Crystal record: BaSrZn2Ge2 (P-6m2)

The starting structure is that of SrTl2 (P6_3/mmc), with half of the Sr replaced by Ba and Tl replaced by equal parts of Zn and Ge in one ordered arrangement.

How was it computed?
We optimised the atoms and lattice with plane-wave PBE in VASP, keeping the symmetry. We then ran LAK (VASP) on the result. For comparison we relaxed it with the machine-learned potential MACE-MPA-0.

Computing times, on virtual CPUs of a shared server
Method | k-points | One run
PBE (VASP) | 9×9×4 | 3.1 min on 1 CPU
LAK (VASP) | 9×9×4 | 5.2 min on 8 CPUs
MACE-MPA-0 | n/a | under 1 s on 1 CPU
One run is the wall time to compute the 6-atom cell from scratch, at fixed geometry with those k-points, plus any analysis of its bands, orbitals and charges, which differs between methods.

The density of states is a broadened average over interpolated bands, and can be 20% or more from the value at the Fermi level itself.

Where are the atoms?
The crystal is hexagonal (P-6m2). Its primitive cell in extended XYZ format, in Å:
6
Lattice="4.3884 0 0 -2.1942 3.8004 0 0 0 9.6292" pbc="T T T"
Zn 2.194 1.267 7.088
Zn 2.194 1.267 2.542
Ge 0 2.534 2.481
Ge 0 2.534 7.148
Sr 0 0 4.815
Ba 0 0 0

What is known of its stability?
At 0 K, local-orbital PBE in the program CP2K finds no imaginary vibration at the zone centre.

What does the calculation predict?
Property | Method and value
Formation energy (eV/atom) | PBE gives −0.496, MACE-MPA-0 gives −0.506
Volume per atom (Å³) | PBE gives 26.77, MACE-MPA-0 gives 26.94
Bulk modulus (GPa) | MACE-MPA-0 gives 43
Density of states at E_F (states/eV per atom) | PBE gives 0.36, LAK gives 0.26
Shear modulus (GPa) | MACE-MPA-0 gives 27
Highest phonon at Γ (cm⁻¹) | MACE-MPA-0 gives 167

It has no band gap in PBE.